Relaxed structures: Sn5S8Se2

One point defect at a time was put into Sn5S8Se2: Se-on-S antisite (site 1 of 4); S-on-Se antisite. The perfect cell has 45 atoms. Its lattice was held, and the atoms relaxed.

Sn5S8Se2 (P-3m1), relaxed in LDA (CP2K):
{"group": "P-3m1", "cell": {"a": 3.672, "c": 28.339}, "sites": [["S", "2d", "1/3", "2/3", 0.1439], ["S", "2d", "1/3", "2/3", 0.3511], ["S", "2d", "1/3", "2/3", 0.5466], ["S", "2d", "1/3", "2/3", 0.9489], ["Se", "2d", "1/3", "2/3", 0.7482], ["Sn", "1a", 0, 0, 0], ["Sn", "2c", 0, 0, 0.1953], ["Sn", "2c", 0, 0, 0.4023]]}

A neutral Se-on-S antisite (site 1 of 4) in Sn5S8Se2 (P-3m1), 45-atom cell, relaxed in r2SCAN+D3(BJ) (our DFT code):
{"group": "P31m", "cell": {"a": 6.397, "c": 30.015}, "sites": [["S", "1a", 0, 0, 0.1468], ["S", "1a", 0, 0, 0.5508], ["S", "1a", 0, 0, 0.9513], ["S", "2b", "1/3", "2/3", 0.1468], ["S", "2b", "1/3", "2/3", 0.3544], ["S", "2b", "1/3", "2/3", 0.5508], ["S", "2b", "1/3", "2/3", 0.9513], ["S", "3c", 0, 0.6667, 0.8523], ["S", "3c", 0, 0.6667, 0.0479], ["S", "3c", 0, 0.6667, 0.6474], ["S", "3c", 0, 0.6675, 0.4512], ["Se", "1a", 0, 0, 0.3494], ["Se", "1a", 0, 0, 0.7501], ["Se", "2b", "1/3", "2/3", 0.7501], ["Se", "3c", 0, 0.666, 0.2489], ["Sn", "3c", 0, 0.3333, 0.1953], ["Sn", "3c", 0, 0.3333, 0.9996], ["Sn", "3c", 0, 0.3333, 0.8037], ["Sn", "3c", 0, 0.3333, 0.5991], ["Sn", "3c", 0, 0.3366, 0.4028]]}

A neutral Se-on-S antisite (site 1 of 4) in Sn5S8Se2 (P-3m1), 45-atom cell, relaxed in rVV10 (our DFT code):
{"group": "P31m", "cell": {"a": 6.556, "c": 29.42}, "sites": [["S", "1a", 0, 0, 0.1445], ["S", "1a", 0, 0, 0.5488], ["S", "1a", 0, 0, 0.9494], ["S", "2b", "1/3", "2/3", 0.1444], ["S", "2b", "1/3", "2/3", 0.3528], ["S", "2b", "1/3", "2/3", 0.5488], ["S", "2b", "1/3", "2/3", 0.9494], ["S", "3c", 0, 0.6667, 0.8546], ["S", "3c", 0, 0.6667, 0.0497], ["S", "3c", 0, 0.6667, 0.6492], ["S", "3c", 0, 0.6673, 0.4534], ["Se", "1a", 0, 0, 0.3473], ["Se", "1a", 0, 0, 0.7482], ["Se", "2b", "1/3", "2/3", 0.7482], ["Se", "3c", 0, 0.6656, 0.2509], ["Sn", "3c", 0, 0.3332, 0.1949], ["Sn", "3c", 0, 0.3333, 0.9995], ["Sn", "3c", 0, 0.3333, 0.8041], ["Sn", "3c", 0, 0.3334, 0.5989], ["Sn", "3c", 0, 0.3371, 0.4032]]}

A neutral Se-on-S antisite (site 1 of 4) in Sn5S8Se2 (P-3m1), 45-atom cell, relaxed in r2SCAN+rVV10 (our DFT code):
{"group": "P31m", "cell": {"a": 6.399, "c": 30.09}, "sites": [["S", "1a", 0, 0, 0.1469], ["S", "1a", 0, 0, 0.5508], ["S", "1a", 0, 0, 0.9513], ["S", "2b", "1/3", "2/3", 0.1469], ["S", "2b", "1/3", "2/3", 0.3545], ["S", "2b", "1/3", "2/3", 0.5508], ["S", "2b", "1/3", "2/3", 0.9513], ["S", "3c", 0, 0.6667, 0.8521], ["S", "3c", 0, 0.6667, 0.6474], ["S", "3c", 0, 0.6667, 0.0478], ["S", "3c", 0, 0.6675, 0.4512], ["Se", "1a", 0, 0, 0.3494], ["Se", "1a", 0, 0, 0.7501], ["Se", "2b", "1/3", "2/3", 0.7501], ["Se", "3c", 0, 0.666, 0.249], ["Sn", "3c", 0, 0.3333, 0.1954], ["Sn", "3c", 0, 0.3333, 0.9996], ["Sn", "3c", 0, 0.3333, 0.8036], ["Sn", "3c", 0, 0.3334, 0.5991], ["Sn", "3c", 0, 0.3366, 0.4029]]}

A neutral Se-on-S antisite (site 1 of 4) in Sn5S8Se2 (P-3m1), 45-atom cell, relaxed in LDA (CP2K):
{"group": "P31m", "cell": {"a": 6.359, "c": 28.339}, "sites": [["S", "1a", 0, 0, 0.1424], ["S", "1a", 0, 0, 0.5476], ["S", "1a", 0, 0, 0.9481], ["S", "2b", "1/3", "2/3", 0.1424], ["S", "2b", "1/3", "2/3", 0.353], ["S", "2b", "1/3", "2/3", 0.5476], ["S", "2b", "1/3", "2/3", 0.9481], ["S", "3c", 0, 0.6667, 0.8561], ["S", "3c", 0, 0.6667, 0.6499], ["S", "3c", 0, 0.6667, 0.0503], ["S", "3c", 0, 0.6674, 0.4554], ["Se", "1a", 0, 0, 0.3478], ["Se", "1a", 0, 0, 0.7483], ["Se", "2b", "1/3", "2/3", 0.7483], ["Se", "3c", 0, 0.6657, 0.2502], ["Sn", "3c", 0, 0.3331, 0.1937], ["Sn", "3c", 0, 0.3333, 0.9992], ["Sn", "3c", 0, 0.3333, 0.8047], ["Sn", "3c", 0, 0.3334, 0.5986], ["Sn", "3c", 0, 0.3365, 0.4042]]}

A neutral S-on-Se antisite in Sn5S8Se2 (P-3m1), 45-atom cell, relaxed in r2SCAN+D3(BJ) (our DFT code):
{"group": "P31m", "cell": {"a": 6.397, "c": 30.015}, "sites": [["S", "1a", 0, 0, 0.0492], ["S", "1a", 0, 0, 0.246], ["S", "1a", 0, 0, 0.4487], ["S", "1a", 0, 0, 0.6463], ["S", "1a", 0, 0, 0.8524], ["S", "2b", "1/3", "2/3", 0.0492], ["S", "2b", "1/3", "2/3", 0.4487], ["S", "2b", "1/3", "2/3", 0.6463], ["S", "2b", "1/3", "2/3", 0.8524], ["S", "3c", 0, 0.3328, 0.352], ["S", "3c", 0, 0.3333, 0.9526], ["S", "3c", 0, 0.3333, 0.5496], ["S", "3c", 0, 0.3343, 0.1491], ["Se", "2b", "1/3", "2/3", 0.2511], ["Se", "3c", 0, 0.3333, 0.7502], ["Sn", "3c", 0, 0.6667, 0.5979], ["Sn", "3c", 0, 0.6667, 0.8038], ["Sn", "3c", 0, 0.6667, 0.0009], ["Sn", "3c", 0, 0.6667, 0.4004], ["Sn", "3c", 0, 0.6699, 0.1975]]}

A neutral S-on-Se antisite in Sn5S8Se2 (P-3m1), 45-atom cell, relaxed in rVV10 (our DFT code):
{"group": "P31m", "cell": {"a": 6.556, "c": 29.42}, "sites": [["S", "1a", 0, 0, 0.0509], ["S", "1a", 0, 0, 0.2478], ["S", "1a", 0, 0, 0.451], ["S", "1a", 0, 0, 0.648], ["S", "1a", 0, 0, 0.8545], ["S", "2b", "1/3", "2/3", 0.0509], ["S", "2b", "1/3", "2/3", 0.4509], ["S", "2b", "1/3", "2/3", 0.648], ["S", "2b", "1/3", "2/3", 0.8545], ["S", "3c", 0, 0.3325, 0.3505], ["S", "3c", 0, 0.3334, 0.9506], ["S", "3c", 0, 0.3334, 0.5475], ["S", "3c", 0, 0.3341, 0.147], ["Se", "2b", "1/3", "2/3", 0.2533], ["Se", "3c", 0, 0.3333, 0.748], ["Sn", "3c", 0, 0.6666, 0.5977], ["Sn", "3c", 0, 0.6667, 0.804], ["Sn", "3c", 0, 0.6667, 0.0008], ["Sn", "3c", 0, 0.6668, 0.4007], ["Sn", "3c", 0, 0.6705, 0.1974]]}

A neutral S-on-Se antisite in Sn5S8Se2 (P-3m1), 45-atom cell, relaxed in r2SCAN+rVV10 (our DFT code):
{"group": "P31m", "cell": {"a": 6.399, "c": 30.09}, "sites": [["S", "1a", 0, 0, 0.0489], ["S", "1a", 0, 0, 0.2461], ["S", "1a", 0, 0, 0.4491], ["S", "1a", 0, 0, 0.6464], ["S", "1a", 0, 0, 0.852], ["S", "2b", "1/3", "2/3", 0.0489], ["S", "2b", "1/3", "2/3", 0.449], ["S", "2b", "1/3", "2/3", 0.6464], ["S", "2b", "1/3", "2/3", 0.852], ["S", "3c", 0, 0.3328, 0.3524], ["S", "3c", 0, 0.3333, 0.9523], ["S", "3c", 0, 0.3333, 0.5498], ["S", "3c", 0, 0.3343, 0.1492], ["Se", "2b", "1/3", "2/3", 0.2512], ["Se", "3c", 0, 0.3333, 0.7499], ["Sn", "3c", 0, 0.6667, 0.598], ["Sn", "3c", 0, "2/3", 0.8035], ["Sn", "3c", 0, 0.6667, 0.0006], ["Sn", "3c", 0, 0.6667, 0.4007], ["Sn", "3c", 0, 0.6699, 0.1976]]}

A neutral S-on-Se antisite in Sn5S8Se2 (P-3m1), 45-atom cell, relaxed in LDA (CP2K):
{"group": "P31m", "cell": {"a": 6.359, "c": 28.339}, "sites": [["S", "1a", 0, 0, 0.0518], ["S", "1a", 0, 0, 0.2478], ["S", "1a", 0, 0, 0.4523], ["S", "1a", 0, 0, 0.6484], ["S", "1a", 0, 0, 0.8563], ["S", "2b", "1/3", "2/3", 0.0518], ["S", "2b", "1/3", "2/3", 0.4522], ["S", "2b", "1/3", "2/3", 0.6485], ["S", "2b", "1/3", "2/3", 0.8563], ["S", "3c", 0, 0.3326, 0.3499], ["S", "3c", 0, 0.3333, 0.9495], ["S", "3c", 0, 0.3334, 0.5461], ["S", "3c", 0, 0.3343, 0.1453], ["Se", "2b", "1/3", "2/3", 0.2531], ["Se", "3c", 0, 0.3333, 0.7484], ["Sn", "3c", 0, 0.6666, 0.4011], ["Sn", "3c", 0, 0.6666, 0.5972], ["Sn", "3c", 0, 0.6667, 0.8049], ["Sn", "3c", 0, 0.6667, 0.0007], ["Sn", "3c", 0, 0.6699, 0.1966]]}
